Relaxed structures: PtAl4

In PtAl4 at 10 GPa, every Pt atom was replaced by Co, Cu or Ru. Each began in the structure of PtAl4, and the atoms and the lattice relaxed at 10 GPa within its symmetry.

PtAl4 (C2/m), at 10 GPa, relaxed in PBE (VASP):
{"group": "C2/m", "cell": {"a": 8.815, "b": 2.861, "c": 6.554, "beta": 118.65}, "sites": [["Al", "4i", 0.0947, 0, 0.3945], ["Al", "4i", 0.2088, 0.5, 0.8043], ["Pt", "2b", 0, 0.5, 0]]}

PtAl4 (C2/m), at 10 GPa, relaxed in r2SCAN (GPAW):
{"group": "C2/m", "cell": {"a": 8.793, "b": 2.836, "c": 6.529, "beta": 118.7}, "sites": [["Al", "4i", 0.0949, 0, 0.395], ["Al", "4i", 0.2084, 0.5, 0.8039], ["Pt", "2b", 0, 0.5, 0]]}

CoAl4 (C2/m), at 10 GPa, relaxed in PBE (VASP):
{"group": "C2/m", "cell": {"a": 8.949, "b": 2.714, "c": 6.435, "beta": 121.45}, "sites": [["Al", "4i", 0.08, 0, 0.3731], ["Al", "4i", 0.2264, 0.5, 0.8115], ["Co", "2b", 0, 0.5, 0]]}

CuAl4 (C2/m), at 10 GPa, relaxed in PBE (VASP):
{"group": "C2/m", "cell": {"a": 8.993, "b": 2.725, "c": 6.693, "beta": 120.76}, "sites": [["Al", "4i", 0.0915, 0, 0.3873], ["Al", "4i", 0.2136, 0.5, 0.807], ["Cu", "2b", 0, 0.5, 0]]}

RuAl4 (C2/m), at 10 GPa, relaxed in LDA (GPAW):
{"group": "C2/m", "cell": {"a": 8.818, "b": 2.877, "c": 6.25, "beta": 120.73}, "sites": [["Al", "4i", 0.0837, 0, 0.3794], ["Al", "4i", 0.2192, 0.5, 0.8117], ["Ru", "2b", 0, 0.5, 0]]}

RuAl4 (C2/m), at 10 GPa, relaxed in PBE (VASP):
{"group": "C2/m", "cell": {"a": 8.929, "b": 2.915, "c": 6.323, "beta": 120.72}, "sites": [["Al", "4i", 0.0841, 0, 0.3802], ["Al", "4i", 0.2187, 0.5, 0.8114], ["Ru", "2b", 0, 0.5, 0]]}

RuAl4 (C2/m), at 10 GPa, relaxed in r2SCAN (GPAW):
{"group": "C2/m", "cell": {"a": 8.895, "b": 2.896, "c": 6.315, "beta": 121.15}, "sites": [["Al", "4i", 0.0849, 0, 0.3808], ["Al", "4i", 0.2182, 0.5, 0.8113], ["Ru", "2b", 0, 0.5, 0]]}
